Relaxed structures: ZrTiSi2Se2

One point defect at a time was put into ZrTiSi2Se2: Se-on-Si antisite; Si-on-Se antisite (4-fold site). The perfect cell has 24 atoms. Its lattice was held, and the atoms relaxed.

ZrTiSi2Se2 (P4mm), relaxed in BEEF-vdW (VASP):
{"group": "P4mm", "cell": {"a": 3.522, "c": 8.829}, "sites": [["Se", "1a", 0, 0, 0.6032], ["Se", "1b", 0.5, 0.5, 0.886], ["Si", "2c", 0, 0.5, 0.261], ["Ti", "1b", 0.5, 0.5, 0.4871], ["Zr", "1a", 0, 0, 0.0144]]}

ZrTiSi2Se2 (P4mm), relaxed in LDA (GPAW):
{"group": "P4mm", "cell": {"a": 3.507, "c": 8.04}, "sites": [["Se", "1a", 0, 0, 0.6223], ["Se", "1b", 0.5, 0.5, 0.8649], ["Si", "2c", 0, 0.5, 0.2614], ["Ti", "1b", 0.5, 0.5, 0.5078], ["Zr", "1a", 0, 0, 0.9948]]}

A neutral Se-on-Si antisite in ZrTiSi2Se2 (P4mm), 24-atom cell, relaxed in r2SCAN (our DFT code):
{"group": "Imm2", "cell": {"a": 7.039, "b": 7.039, "c": 17.353}, "sites": [["Se", "2b", 0, 0.5, 0.3704], ["Se", "4c", 0.2473, 0.5, 0.5579], ["Se", "4c", 0.2486, 0, 0.5587], ["Se", "4d", 0, 0.2497, 0.6966], ["Se", "4d", 0, 0.2524, 0.1974], ["Si", "2a", 0, 0, 0.3689], ["Si", "2a", 0, 0, 0.8712], ["Si", "2b", 0, 0.5, 0.87], ["Si", "8e", 0.2402, 0.2596, 0.8691], ["Ti", "4c", 0.2418, 0, 0.7565], ["Ti", "4c", 0.2492, 0, 0.2543], ["Zr", "4d", 0, 0.2461, 0.4927], ["Zr", "4d", 0, 0.2494, 0.9948]]}

A neutral Se-on-Si antisite in ZrTiSi2Se2 (P4mm), 24-atom cell, relaxed in PBEsol (our DFT code):
{"group": "Imm2", "cell": {"a": 7.061, "b": 7.061, "c": 16.231}, "sites": [["Se", "2b", 0, 0.5, 0.3701], ["Se", "4c", 0.2485, 0.5, 0.5675], ["Se", "4c", 0.2488, 0, 0.5683], ["Se", "4d", 0, 0.2498, 0.6883], ["Se", "4d", 0, 0.2519, 0.1897], ["Si", "2a", 0, 0, 0.3684], ["Si", "2a", 0, 0, 0.871], ["Si", "2b", 0, 0.5, 0.8695], ["Si", "8e", 0.2404, 0.2593, 0.8686], ["Ti", "4c", 0.243, 0, 0.748], ["Ti", "4c", 0.249, 0.5, 0.7456], ["Zr", "4d", 0, 0.247, 0.5005], ["Zr", "4d", 0, 0.2503, 0.0029]]}

A neutral Se-on-Si antisite in ZrTiSi2Se2 (P4mm), 24-atom cell, relaxed in BEEF-vdW (VASP):
{"group": "Imm2", "cell": {"a": 7.045, "b": 7.045, "c": 17.659}, "sites": [["Se", "2b", 0, 0.5, 0.3693], ["Se", "4c", 0.2468, 0.5, 0.5568], ["Se", "4c", 0.2484, 0, 0.5579], ["Se", "4d", 0, 0.2499, 0.698], ["Se", "4d", 0, 0.2524, 0.1987], ["Si", "2a", 0, 0, 0.3684], ["Si", "2a", 0, 0, 0.8712], ["Si", "2b", 0, 0.5, 0.8698], ["Si", "8e", 0.24, 0.2598, 0.8696], ["Ti", "4c", 0.2406, 0, 0.7581], ["Ti", "4c", 0.2484, 0, 0.2561], ["Zr", "4d", 0, 0.2456, 0.4905], ["Zr", "4d", 0, 0.2493, 0.9927]]}

A neutral Si-on-Se antisite (4-fold site) in ZrTiSi2Se2 (P4mm), 24-atom cell, relaxed in r2SCAN (our DFT code):
{"group": "I4mm", "cell": {"a": 7.039, "c": 17.353}, "sites": [["Se", "2a", 0, 0, 0.692], ["Se", "4b", 0, 0.5, 0.1939], ["Se", "8c", 0.2467, 0.2467, 0.0601], ["Si", "2a", 0, 0, 0.2298], ["Si", "8d", 0, 0.2497, 0.3681], ["Si", "8d", 0, 0.2502, 0.8678], ["Ti", "8c", 0.2472, 0.2472, 0.7516], ["Zr", "2a", 0, 0, 0.4944], ["Zr", "2a", 0, 0, 0.9916], ["Zr", "4b", 0, 0.5, 0.4941]]}

A neutral Si-on-Se antisite (4-fold site) in ZrTiSi2Se2 (P4mm), 24-atom cell, relaxed in PBEsol (our DFT code):
{"group": "I4mm", "cell": {"a": 7.061, "c": 16.231}, "sites": [["Se", "2a", 0, 0, 0.6858], ["Se", "4b", 0, 0.5, 0.1883], ["Se", "8c", 0.2456, 0.2456, 0.0679], ["Si", "2a", 0, 0, 0.2165], ["Si", "8d", 0, 0.2494, 0.368], ["Si", "8d", 0, 0.2503, 0.8676], ["Ti", "8c", 0.2489, 0.2489, 0.7446], ["Zr", "2a", 0, 0, 0.5017], ["Zr", "2a", 0, 0, 0.9987], ["Zr", "4b", 0, 0.5, 0.0016]]}

A neutral Si-on-Se antisite (4-fold site) in ZrTiSi2Se2 (P4mm), 24-atom cell, relaxed in BEEF-vdW (VASP):
{"group": "I4mm", "cell": {"a": 7.045, "c": 17.659}, "sites": [["Se", "2a", 0, 0, 0.6939], ["Se", "4b", 0, 0.5, 0.1955], ["Se", "8c", 0.2472, 0.2472, 0.0585], ["Si", "2a", 0, 0, 0.2319], ["Si", "8d", 0, 0.2498, 0.368], ["Si", "8d", 0, 0.25, 0.8679], ["Ti", "8c", 0.2469, 0.2469, 0.7537], ["Zr", "2a", 0, 0, 0.492], ["Zr", "2a", 0, 0, 0.9899], ["Zr", "4b", 0, 0.5, 0.4917]]}

A neutral Si-on-Se antisite (4-fold site) in ZrTiSi2Se2 (P4mm), 24-atom cell, relaxed in LDA (GPAW):
{"group": "I4mm", "cell": {"a": 7.015, "c": 16.081}, "sites": [["Se", "2a", 0, 0, 0.6858], ["Se", "4b", 0, 0.5, 0.1882], ["Se", "8c", 0.2457, 0.2457, 0.0681], ["Si", "2a", 0, 0, 0.2146], ["Si", "8d", 0, 0.2494, 0.3682], ["Si", "8d", 0, 0.2503, 0.8677], ["Ti", "8c", 0.249, 0.249, 0.7442], ["Zr", "2a", 0, 0, 0.5022], ["Zr", "2a", 0, 0, 0.9993], ["Zr", "4b", 0, 0.5, 0.0021]]}
